Relaxed structures: HfAg

In HfAg, every Ag atom was replaced by Cd or Au. Each began in the structure of HfAg, and the atoms and the lattice relaxed within its symmetry.

HfAg (P4/nmm), relaxed in LDA (ABINIT):
{"group": "P4/nmm", "origin": 2, "cell": {"a": 3.36, "c": 6.389}, "sites": [["Ag", "2c", 0.25, 0.25, 0.3836], ["Hf", "2c", 0.25, 0.25, 0.8576]]}

HfAg (P4/nmm), relaxed in rSCAN (VASP):
{"group": "P4/nmm", "origin": 2, "cell": {"a": 3.423, "c": 6.551}, "sites": [["Ag", "2c", 0.25, 0.25, 0.3847], ["Hf", "2c", 0.25, 0.25, 0.8582]]}

HfCd (P4/nmm), relaxed in PBEsol (VASP):
{"group": "P4/nmm", "origin": 2, "cell": {"a": 3.052, "c": 8.845}, "sites": [["Cd", "2c", 0.25, 0.25, 0.3792], ["Hf", "2c", 0.25, 0.25, 0.8785]]}

HfCd (P4/nmm), relaxed in LDA (ABINIT):
{"group": "P4/nmm", "origin": 2, "cell": {"a": 3.013, "c": 8.692}, "sites": [["Cd", "2c", 0.25, 0.25, 0.3795], ["Hf", "2c", 0.25, 0.25, 0.8771]]}

HfAu (P4/nmm), relaxed in PBEsol (VASP):
{"group": "P4/nmm", "origin": 2, "cell": {"a": 3.461, "c": 6.258}, "sites": [["Au", "2c", 0.25, 0.25, 0.3725], ["Hf", "2c", 0.25, 0.25, 0.8521]]}

HfAu (P4/nmm), relaxed in LDA (ABINIT):
{"group": "P4/nmm", "origin": 2, "cell": {"a": 3.426, "c": 6.18}, "sites": [["Au", "2c", 0.25, 0.25, 0.3713], ["Hf", "2c", 0.25, 0.25, 0.8521]]}

HfAu (P4/nmm), relaxed in rSCAN (VASP):
{"group": "P4/nmm", "origin": 2, "cell": {"a": 3.485, "c": 6.312}, "sites": [["Au", "2c", 0.25, 0.25, 0.3714], ["Hf", "2c", 0.25, 0.25, 0.8519]]}

HfCd (P4/nmm), held on the lattice of HfAg, relaxed in LDA (ABINIT):
{"group": "P4/nmm", "origin": 2, "cell": {"a": 3.36, "c": 6.39}, "sites": [["Cd", "2c", 0.25, 0.25, 0.3833], ["Hf", "2c", 0.25, 0.25, 0.8731]]}
